Relaxed structures: MgB

In MgB, every Mg atom was replaced by Al, Ag or Cd. Each began in the structure of MgB, and the atoms and the lattice relaxed within its symmetry.

MgB (R-3m), relaxed in r2SCAN-L (VASP):
{"group": "R-3m", "cell": {"a": 3.109, "c": 17.772}, "sites": [["B", "6c", 0, 0, 0.3331], ["Mg", "6c", 0, 0, 0.0929]]}

MgB (R-3m), relaxed in r2SCAN+rVV10 (our DFT code):
{"group": "R-3m", "cell": {"a": 3.12, "c": 17.9}, "sites": [["B", "6c", 0, 0, 0.3331], ["Mg", "6c", 0, 0, 0.0926]]}

MgB (R-3m), relaxed in HSE06 (our DFT code):
{"group": "R-3m", "cell": {"a": 3.122, "c": 17.944}, "sites": [["B", "6c", 0, 0, 0.3331], ["Mg", "6c", 0, 0, 0.0921]]}

MgB (R-3m), relaxed in rev-vdW-DF2 (CP2K):
{"group": "R-3m", "cell": {"a": 3.139, "c": 17.971}, "sites": [["B", "6c", 0, 0, 0.3332], ["Mg", "6c", 0, 0, 0.0945]]}

AlB (R-3m), relaxed in r2SCAN-L (VASP):
{"group": "R-3m", "cell": {"a": 2.989, "c": 16.242}, "sites": [["Al", "6c", 0, 0, 0.1013], ["B", "6c", 0, 0, 0.3358]]}

AlB (R-3m), relaxed in r2SCAN+rVV10 (our DFT code):
{"group": "R-3m", "cell": {"a": 2.988, "c": 16.337}, "sites": [["Al", "6c", 0, 0, 0.1011], ["B", "6c", 0, 0, 0.335]]}

AlB (R-3m), relaxed in HSE06 (our DFT code):
{"group": "R-3m", "cell": {"a": 2.988, "c": 16.5}, "sites": [["Al", "6c", 0, 0, 0.1006], ["B", "6c", 0, 0, 0.335]]}

AlB (R-3m), relaxed in rev-vdW-DF2 (CP2K):
{"group": "R-3m", "cell": {"a": 3.014, "c": 16.422}, "sites": [["Al", "6c", 0, 0, 0.1011], ["B", "6c", 0, 0, 0.3359]]}

AgB (R-3m), relaxed in r2SCAN+rVV10 (our DFT code):
{"group": "R-3m", "cell": {"a": 2.987, "c": 18.905}, "sites": [["Ag", "6c", 0, 0, 0.1067], ["B", "6c", 0, 0, 0.3334]]}

AgB (R-3m), relaxed in HSE06 (our DFT code):
{"group": "R-3m", "cell": {"a": 3.01, "c": 18.903}, "sites": [["Ag", "6c", 0, 0, 0.105], ["B", "6c", 0, 0, 0.3334]]}

AgB (R-3m), relaxed in rev-vdW-DF2 (CP2K):
{"group": "R-3m", "cell": {"a": 2.99, "c": 19.191}, "sites": [["Ag", "6c", 0, 0, 0.1064], ["B", "6c", 0, 0, 0.3334]]}

CdB (R-3m), relaxed in r2SCAN (our DFT code) (doubtful: two programs disagree under PBEsol):
{"group": "R-3m", "cell": {"a": 3.154, "c": 18.952}, "sites": [["B", "6c", 0, 0, 0.3333], ["Cd", "6c", 0, 0, 0.1034]]}

CdB (R-3m), relaxed in PBEsol (our DFT code) (doubtful: two programs disagree under PBEsol):
{"group": "R-3m", "cell": {"a": 3.144, "c": 18.545}, "sites": [["B", "6c", 0, 0, 0.3333], ["Cd", "6c", 0, 0, 0.1033]]}

CdB (R-3m), relaxed in r2SCAN+rVV10 (our DFT code):
{"group": "R-3m", "cell": {"a": 3.149, "c": 18.754}, "sites": [["B", "6c", 0, 0, 0.3333], ["Cd", "6c", 0, 0, 0.1038]]}

CdB (R-3m), relaxed in HSE06 (our DFT code):
{"group": "R-3m", "cell": {"a": 3.169, "c": 18.743}, "sites": [["B", "6c", 0, 0, 0.3332], ["Cd", "6c", 0, 0, 0.1021]]}

CdB (R-3m), relaxed in rev-vdW-DF2 (CP2K) (doubtful: it relaxed to a cell whose proportions differ from the given one's by over 8%):
{"group": "R-3m", "cell": {"a": 3.085, "c": 20.633}, "sites": [["B", "6c", 0, 0, 0.3333], ["Cd", "6c", 0, 0, 0.1036]]}

CdB (R-3m), held on the lattice of MgB, relaxed in r2SCAN (our DFT code):
{"group": "R-3m", "cell": {"a": 3.123, "c": 17.938}, "sites": [["B", "6c", 0, 0, 0.3332], ["Cd", "6c", 0, 0, 0.1041]]}

CdB (R-3m), held on the lattice of MgB, relaxed in PBEsol (our DFT code):
{"group": "R-3m", "cell": {"a": 3.118, "c": 17.873}, "sites": [["B", "6c", 0, 0, 0.3332], ["Cd", "6c", 0, 0, 0.1038]]}

CdB (R-3m), held on the lattice of MgB, relaxed in r2SCAN+rVV10 (our DFT code):
{"group": "R-3m", "cell": {"a": 3.12, "c": 17.9}, "sites": [["B", "6c", 0, 0, 0.3332], ["Cd", "6c", 0, 0, 0.1042]]}

CdB (R-3m), held on the lattice of MgB, relaxed in HSE06 (our DFT code):
{"group": "R-3m", "cell": {"a": 3.122, "c": 17.942}, "sites": [["B", "6c", 0, 0, 0.3331], ["Cd", "6c", 0, 0, 0.1031]]}

CdB (R-3m), held on the lattice of MgB, relaxed in rev-vdW-DF2 (CP2K):
{"group": "R-3m", "cell": {"a": 3.139, "c": 17.977}, "sites": [["B", "6c", 0, 0, 0.3332], ["Cd", "6c", 0, 0, 0.1044]]}
